Relaxed structures: Y10Sn3Te3

One point defect at a time was put into Y10Sn3Te3: Y vacancy (next to 3 Sn, 3 Te and 2 Y); Sn-on-Te antisite; Te interstitial. The perfect cell has 32 atoms. Its lattice was held, and the atoms relaxed.

Y10Sn3Te3 (P-62m), relaxed in r2SCAN (VASP):
{"group": "P-62m", "cell": {"a": 9.011, "c": 6.337}, "sites": [["Sn", "3f", 0, 0.6113, 0], ["Te", "3g", 0, 0.3858, 0.5], ["Y", "3f", 0, 0.2467, 0], ["Y", "3g", 0, 0.7509, 0.5], ["Y", "4h", "1/3", "2/3", 0.2481]]}

Y10Sn3Te3 (P-62m), relaxed in PBEsol (VASP):
{"group": "P-62m", "cell": {"a": 8.903, "c": 6.225}, "sites": [["Sn", "3f", 0, 0.6096, 0], ["Te", "3g", 0, 0.3875, 0.5], ["Y", "3f", 0, 0.2459, 0], ["Y", "3g", 0, 0.7523, 0.5], ["Y", "4h", "1/3", "2/3", 0.2488]]}

A neutral Y vacancy (next to 3 Sn, 3 Te and 2 Y) in Y10Sn3Te3 (P-62m), 32-atom cell, relaxed in r2SCAN (VASP):
{"group": "P3", "cell": {"a": 9.011, "c": 12.674}, "sites": [["Sn", "3d", 0.0038, 0.6131, 0.4982], ["Sn", "3d", 0.39, 0.3858, 0.001], ["Te", "3d", 0.0001, 0.3856, 0.2499], ["Te", "3d", 0.0035, 0.3884, 0.7508], ["Y", "1b", "1/3", "2/3", 0.3614], ["Y", "1b", "1/3", "2/3", 0.625], ["Y", "1b", "1/3", "2/3", 0.8939], ["Y", "1c", "2/3", "1/3", 0.124], ["Y", "1c", "2/3", "1/3", 0.3746], ["Y", "1c", "2/3", "1/3", 0.6229], ["Y", "1c", "2/3", "1/3", 0.8741], ["Y", "3d", 0.002, 0.2481, 0.0007], ["Y", "3d", 0.2483, 0.0013, 0.4999], ["Y", "3d", 0.2489, 0.2479, 0.2487], ["Y", "3d", 0.2503, 0.2491, 0.7506]]}

A neutral Y vacancy (next to 3 Sn, 3 Te and 2 Y) in Y10Sn3Te3 (P-62m), 32-atom cell, relaxed in PBEsol (VASP):
{"group": "P3", "cell": {"a": 8.903, "c": 12.449}, "sites": [["Sn", "3d", 0.0042, 0.6114, 0.4981], ["Sn", "3d", 0.3914, 0.3878, 0.0017], ["Te", "3d", 0.0031, 0.3899, 0.7512], ["Te", "3d", 0.3875, 0.0003, 0.2493], ["Y", "1b", "1/3", "2/3", 0.36], ["Y", "1b", "1/3", "2/3", 0.6255], ["Y", "1b", "1/3", "2/3", 0.893], ["Y", "1c", "2/3", "1/3", 0.1244], ["Y", "1c", "2/3", "1/3", 0.3745], ["Y", "1c", "2/3", "1/3", 0.6234], ["Y", "1c", "2/3", "1/3", 0.8741], ["Y", "3d", 0.0018, 0.2474, 0.0007], ["Y", "3d", 0.2477, 0.0014, 0.4996], ["Y", "3d", 0.2478, 0.2469, 0.2487], ["Y", "3d", 0.2488, 0.248, 0.7508]]}

A neutral Sn-on-Te antisite in Y10Sn3Te3 (P-62m), 32-atom cell, relaxed in r2SCAN (VASP):
{"group": "Amm2", "cell": {"a": 12.674, "b": 15.608, "c": 9.011}, "sites": [["Sn", "2b", 0.5, 0, 0.3922], ["Sn", "4c", 0.2512, 0, 0.6101], ["Sn", "8f", 0.2486, 0.1946, 0.1937], ["Te", "2a", 0, 0, 0.385], ["Te", "4d", 0, 0.1931, 0.8073], ["Te", "4e", 0.5, 0.1924, 0.8074], ["Y", "2a", 0, 0, 0.7512], ["Y", "2b", 0.5, 0, 0.7537], ["Y", "4c", 0.2517, 0, 0.2446], ["Y", "4d", 0, 0.1247, 0.1241], ["Y", "4e", 0.5, 0.1215, 0.1262], ["Y", "8f", 0.1251, 0.1657, 0.5006], ["Y", "8f", 0.2479, 0.1225, 0.8762], ["Y", "8f", 0.374, 0.1668, 0.4991]]}

A neutral Sn-on-Te antisite in Y10Sn3Te3 (P-62m), 32-atom cell, relaxed in PBEsol (VASP):
{"group": "Amm2", "cell": {"a": 12.449, "b": 15.42, "c": 8.903}, "sites": [["Sn", "2a", 0, 0, 0.6061], ["Sn", "4c", 0.2484, 0, 0.3918], ["Sn", "8f", 0.2515, 0.1954, 0.8054], ["Te", "2b", 0.5, 0, 0.6132], ["Te", "4d", 0, 0.1932, 0.1936], ["Te", "4e", 0.5, 0.194, 0.1935], ["Y", "2a", 0, 0, 0.2449], ["Y", "2b", 0.5, 0, 0.2473], ["Y", "4c", 0.2494, 0, 0.7562], ["Y", "4d", 0, 0.1213, 0.8744], ["Y", "4e", 0.5, 0.124, 0.8765], ["Y", "8f", 0.1256, 0.1673, 0.5008], ["Y", "8f", 0.2517, 0.1221, 0.1235], ["Y", "8f", 0.3752, 0.1658, 0.4995]]}

A neutral Te interstitial in Y10Sn3Te3 (P-62m), 32-atom cell, relaxed in r2SCAN (VASP):
{"group": "P31m", "cell": {"a": 9.011, "c": 12.674}, "sites": [["Sn", "3c", 0, 0.6113, 0.9971], ["Sn", "3c", 0, 0.6119, 0.5018], ["Te", "1a", 0, 0, 0.3754], ["Te", "3c", 0, 0.3864, 0.7523], ["Te", "3c", 0, 0.3887, 0.2467], ["Y", "2b", "1/3", "2/3", 0.1219], ["Y", "2b", "1/3", "2/3", 0.3755], ["Y", "2b", "1/3", "2/3", 0.6254], ["Y", "2b", "1/3", "2/3", 0.8756], ["Y", "3c", 0, 0.2468, 0.9983], ["Y", "3c", 0, 0.2616, 0.5138], ["Y", "3c", 0, 0.7366, 0.2394], ["Y", "3c", 0, 0.7507, 0.7512]]}

A neutral Te interstitial in Y10Sn3Te3 (P-62m), 32-atom cell, relaxed in PBEsol (VASP):
{"group": "P31m", "cell": {"a": 8.903, "c": 12.449}, "sites": [["Sn", "3c", 0, 0.6094, 0.9972], ["Sn", "3c", 0, 0.6128, 0.5013], ["Te", "1a", 0, 0, 0.3761], ["Te", "3c", 0, 0.3882, 0.7522], ["Te", "3c", 0, 0.3889, 0.248], ["Y", "2b", "1/3", "2/3", 0.1225], ["Y", "2b", "1/3", "2/3", 0.3751], ["Y", "2b", "1/3", "2/3", 0.6256], ["Y", "2b", "1/3", "2/3", 0.8753], ["Y", "3c", 0, 0.246, 0.9984], ["Y", "3c", 0, 0.2633, 0.5127], ["Y", "3c", 0, 0.7371, 0.2394], ["Y", "3c", 0, 0.7521, 0.751]]}
